Relaxed structures: InSe

In InSe, one Se atom in 16 (site 2 of 2) was replaced by Be, B or Na. All runs used one cell of 32 atoms, in which the atoms and the lattice relaxed.

Be substituting for Se (site 2 of 2) in InSe (P-6m2), 1 in 16, spin-polarized, relaxed in r2SCAN+D3(BJ):
{"group": "P3m1", "cell": {"a": 8.048, "c": 16.69}, "sites": [["Be", "1a", 0, 0, 0.1428], ["In", "1b", "1/3", "2/3", 0.4112], ["In", "1b", "1/3", "2/3", 0.5793], ["In", "1c", "2/3", "1/3", 0.085], ["In", "1c", "2/3", "1/3", 0.9181], ["In", "3d", 0.1655, 0.3311, 0.0877], ["In", "3d", 0.1683, 0.3366, 0.9196], ["In", "3d", 0.3333, 0.1666, 0.583], ["In", "3d", 0.3335, 0.1668, 0.4165], ["Se", "1a", 0, 0, 0.8453], ["Se", "1c", "2/3", "1/3", 0.3411], ["Se", "1c", "2/3", "1/3", 0.6581], ["Se", "3d", 0.1639, 0.3279, 0.3385], ["Se", "3d", 0.1679, 0.3358, 0.6571], ["Se", "3d", 0.5003, 0.0006, 0.1617], ["Se", "3d", 0.5004, 0.0009, 0.8423]]}

Be substituting for Se (site 2 of 2) in InSe (P-6m2), 1 in 16, spin-polarized, relaxed in rVV10:
{"group": "P3m1", "cell": {"a": 8.223, "c": 16.518}, "sites": [["Be", "1a", 0, 0, 0.1606], ["In", "1b", "1/3", "2/3", 0.4056], ["In", "1b", "1/3", "2/3", 0.5796], ["In", "1c", "2/3", "1/3", 0.0863], ["In", "1c", "2/3", "1/3", 0.9153], ["In", "3d", 0.1596, 0.3191, 0.0914], ["In", "3d", 0.1661, 0.3322, 0.9182], ["In", "3d", 0.3333, 0.1666, 0.5852], ["In", "3d", 0.334, 0.167, 0.4141], ["Se", "1a", 0, 0, 0.8379], ["Se", "1c", "2/3", "1/3", 0.3363], ["Se", "1c", "2/3", "1/3", 0.6625], ["Se", "3d", 0.0009, 0.5005, 0.8391], ["Se", "3d", 0.162, 0.324, 0.3324], ["Se", "3d", 0.1684, 0.3369, 0.6608], ["Se", "3d", 0.5001, 0.0002, 0.1642]]}

Be substituting for Se (site 2 of 2) in InSe (P-6m2), 1 in 16, spin-polarized, relaxed in r2SCAN+rVV10:
{"group": "P3m1", "cell": {"a": 8.039, "c": 16.64}, "sites": [["Be", "1a", 0, 0, 0.1482], ["In", "1b", "1/3", "2/3", 0.4102], ["In", "1b", "1/3", "2/3", 0.579], ["In", "1c", "2/3", "1/3", 0.0854], ["In", "1c", "2/3", "1/3", 0.9181], ["In", "3d", 0.1642, 0.3284, 0.088], ["In", "3d", 0.1678, 0.3357, 0.9196], ["In", "3d", 0.3333, 0.1667, 0.583], ["In", "3d", 0.3337, 0.1669, 0.416], ["Se", "1a", 0, 0, 0.844], ["Se", "1c", "2/3", "1/3", 0.34], ["Se", "1c", "2/3", "1/3", 0.6587], ["Se", "3d", 0.1636, 0.3272, 0.3373], ["Se", "3d", 0.168, 0.3361, 0.6574], ["Se", "3d", 0.5001, 0.0003, 0.1621], ["Se", "3d", 0.5003, 0.0007, 0.8419]]}

B substituting for Se (site 2 of 2) in InSe (P-6m2), 1 in 16, spin-polarized, relaxed in r2SCAN+D3(BJ):
{"group": "P3m1", "cell": {"a": 8.044, "c": 16.663}, "sites": [["B", "1a", 0, 0, 0.1152], ["In", "1b", "1/3", "2/3", 0.4125], ["In", "1b", "1/3", "2/3", 0.5804], ["In", "1c", "2/3", "1/3", 0.0864], ["In", "1c", "2/3", "1/3", 0.9197], ["In", "3d", 0.1603, 0.3207, 0.0906], ["In", "3d", 0.1665, 0.3331, 0.9206], ["In", "3d", 0.3335, 0.1668, 0.5836], ["In", "3d", 0.3336, 0.1668, 0.4167], ["Se", "1a", 0, 0, 0.8434], ["Se", "1c", "2/3", "1/3", 0.3411], ["Se", "1c", "2/3", "1/3", 0.6593], ["Se", "3d", 0.0013, 0.5006, 0.161], ["Se", "3d", 0.1645, 0.3291, 0.3394], ["Se", "3d", 0.1677, 0.3354, 0.658], ["Se", "3d", 0.5001, 0.0003, 0.8442]]}

B substituting for Se (site 2 of 2) in InSe (P-6m2), 1 in 16, spin-polarized, relaxed in rVV10:
{"group": "P3m1", "cell": {"a": 8.263, "c": 16.391}, "sites": [["B", "1a", 0, 0, 0.1236], ["In", "1b", "1/3", "2/3", 0.4093], ["In", "1b", "1/3", "2/3", 0.5831], ["In", "1c", "2/3", "1/3", 0.0858], ["In", "1c", "2/3", "1/3", 0.9135], ["In", "3d", 0.1549, 0.3097, 0.0968], ["In", "3d", 0.1654, 0.3307, 0.9199], ["In", "3d", 0.3332, 0.1666, 0.5865], ["In", "3d", 0.3336, 0.1668, 0.4137], ["Se", "1a", 0, 0, 0.8375], ["Se", "1c", "2/3", "1/3", 0.3364], ["Se", "1c", "2/3", "1/3", 0.664], ["Se", "3d", 0.0003, 0.5002, 0.1615], ["Se", "3d", 0.0031, 0.5015, 0.8398], ["Se", "3d", 0.1644, 0.3287, 0.3344], ["Se", "3d", 0.1677, 0.3354, 0.6629]]}

B substituting for Se (site 2 of 2) in InSe (P-6m2), 1 in 16, spin-polarized, relaxed in r2SCAN+rVV10:
{"group": "P3m1", "cell": {"a": 8.037, "c": 16.618}, "sites": [["B", "1a", 0, 0, 0.1158], ["In", "1b", "1/3", "2/3", 0.4122], ["In", "1b", "1/3", "2/3", 0.5805], ["In", "1c", "2/3", "1/3", 0.0866], ["In", "1c", "2/3", "1/3", 0.9194], ["In", "3d", 0.1605, 0.321, 0.0909], ["In", "3d", 0.1666, 0.3333, 0.9205], ["In", "3d", 0.3335, 0.1668, 0.5838], ["In", "3d", 0.3337, 0.1668, 0.4165], ["Se", "1a", 0, 0, 0.8429], ["Se", "1c", "2/3", "1/3", 0.3404], ["Se", "1c", "2/3", "1/3", 0.66], ["Se", "3d", 0.0011, 0.5005, 0.1618], ["Se", "3d", 0.1645, 0.3289, 0.3387], ["Se", "3d", 0.1678, 0.3356, 0.6587], ["Se", "3d", 0.5001, 0.0003, 0.8434]]}

Na substituting for Se (site 2 of 2) in InSe (P-6m2), 1 in 16, spin-polarized, relaxed in r2SCAN+D3(BJ):
{"group": "P3m1", "cell": {"a": 8.0, "c": 17.046}, "sites": [["In", "1b", "1/3", "2/3", 0.4166], ["In", "1b", "1/3", "2/3", 0.5813], ["In", "1c", "2/3", "1/3", 0.0791], ["In", "1c", "2/3", "1/3", 0.9152], ["In", "3d", 0.1491, 0.2982, 0.0776], ["In", "3d", 0.1656, 0.3312, 0.9128], ["In", "3d", 0.3351, 0.1676, 0.5838], ["In", "3d", 0.339, 0.1695, 0.4206], ["Na", "1a", 0, 0, 0.2292], ["Se", "1a", 0, 0, 0.8345], ["Se", "1c", "2/3", "1/3", 0.3415], ["Se", "1c", "2/3", "1/3", 0.6588], ["Se", "3d", 0.0062, 0.5031, 0.1484], ["Se", "3d", 0.1644, 0.3289, 0.3437], ["Se", "3d", 0.1675, 0.3351, 0.6561], ["Se", "3d", 0.501, 0.002, 0.8381]]}

Na substituting for Se (site 2 of 2) in InSe (P-6m2), 1 in 16, spin-polarized, relaxed in rVV10:
{"group": "P3m1", "cell": {"a": 8.195, "c": 16.926}, "sites": [["In", "1b", "1/3", "2/3", 0.4153], ["In", "1b", "1/3", "2/3", 0.5845], ["In", "1c", "2/3", "1/3", 0.0826], ["In", "1c", "2/3", "1/3", 0.9144], ["In", "3d", 0.1525, 0.305, 0.0793], ["In", "3d", 0.1662, 0.3323, 0.9098], ["In", "3d", 0.3349, 0.1674, 0.5856], ["In", "3d", 0.3391, 0.1696, 0.4182], ["Na", "1a", 0, 0, 0.2299], ["Se", "1a", 0, 0, 0.8306], ["Se", "1c", "2/3", "1/3", 0.3372], ["Se", "1c", "2/3", "1/3", 0.6622], ["Se", "3d", 0.0058, 0.5029, 0.1541], ["Se", "3d", 0.1648, 0.3295, 0.3397], ["Se", "3d", 0.1672, 0.3344, 0.6601], ["Se", "3d", 0.5016, 0.0031, 0.8342]]}

Na substituting for Se (site 2 of 2) in InSe (P-6m2), 1 in 16, spin-polarized, relaxed in r2SCAN+rVV10:
{"group": "P3m1", "cell": {"a": 7.991, "c": 17.02}, "sites": [["In", "1b", "1/3", "2/3", 0.4171], ["In", "1b", "1/3", "2/3", 0.5818], ["In", "1c", "2/3", "1/3", 0.079], ["In", "1c", "2/3", "1/3", 0.9149], ["In", "3d", 0.149, 0.2981, 0.0774], ["In", "3d", 0.1658, 0.3317, 0.9125], ["In", "3d", 0.3352, 0.1676, 0.5841], ["In", "3d", 0.3391, 0.1696, 0.4207], ["Na", "1a", 0, 0, 0.2291], ["Se", "1a", 0, 0, 0.8339], ["Se", "1c", "2/3", "1/3", 0.341], ["Se", "1c", "2/3", "1/3", 0.6596], ["Se", "3d", 0.0063, 0.5032, 0.1487], ["Se", "3d", 0.1646, 0.3292, 0.3435], ["Se", "3d", 0.1675, 0.335, 0.657], ["Se", "3d", 0.5011, 0.0021, 0.8372]]}
